Relaxed structures: Sc4RuCu2Ga

Superlattices of Sc4RuCu2Ga and Sc4RuAg2Ga were built with (0001) interfaces. Each has n planes of Cu and then n of Ag, and n was varied. Indices refer to the conventional cell of the ordered crystal (R-3m). On the cubic axes of the simpler crystal in which Ga and Ru aren't told apart, (0001) is of the type {111}. Each stands free: its atoms and lattice relaxed, so the two kinds of layer share one in-plane lattice. The two pure crystals are given unstrained, in the same structure.

Sc4RuCu2Ga (R-3m), relaxed in PBEsol (Quantum ESPRESSO):
{"group": "R-3m", "cell": {"a": 4.556, "c": 22.375}, "sites": [["Cu", "6c", 0, 0, 0.2479], ["Ga", "3b", 0, 0, 0.5], ["Ru", "3a", 0, 0, 0], ["Sc", "6c", 0, 0, 0.1201], ["Sc", "6c", 0, 0, 0.3714]]}

Sc4RuCuAgGa (R3m), 1 + 1 superlattice, relaxed in PBEsol (Quantum ESPRESSO):
{"group": "R3m", "cell": {"a": 4.619, "c": 22.658}, "sites": [["Ag", "3a", 0, 0, 0.7524], ["Cu", "3a", 0, 0, 0.2472], ["Ga", "3a", 0, 0, 0.4999], ["Ru", "3a", 0, 0, 0.0004], ["Sc", "3a", 0, 0, 0.1226], ["Sc", "3a", 0, 0, 0.3682], ["Sc", "3a", 0, 0, 0.6265], ["Sc", "3a", 0, 0, 0.8829]]}

Sc4RuCuAgGa (R-3m), 2 + 2 superlattice, relaxed in PBEsol (Quantum ESPRESSO):
{"group": "R-3m", "cell": {"a": 4.617, "c": 45.371}, "sites": [["Ag", "6c", 0, 0, 0.1232], ["Cu", "6c", 0, 0, 0.3755], ["Ga", "6c", 0, 0, 0.2513], ["Ru", "3a", 0, 0, 0], ["Ru", "3b", 0, 0, 0.5], ["Sc", "6c", 0, 0, 0.058], ["Sc", "6c", 0, 0, 0.1858], ["Sc", "6c", 0, 0, 0.3148], ["Sc", "6c", 0, 0, 0.4379]]}

Sc4RuAg2Ga (R-3m), relaxed in PBEsol (Quantum ESPRESSO):
{"group": "R-3m", "cell": {"a": 4.683, "c": 22.918}, "sites": [["Ag", "6c", 0, 0, 0.2468], ["Ga", "3b", 0, 0, 0.5], ["Ru", "3a", 0, 0, 0], ["Sc", "6c", 0, 0, 0.119], ["Sc", "6c", 0, 0, 0.3706]]}
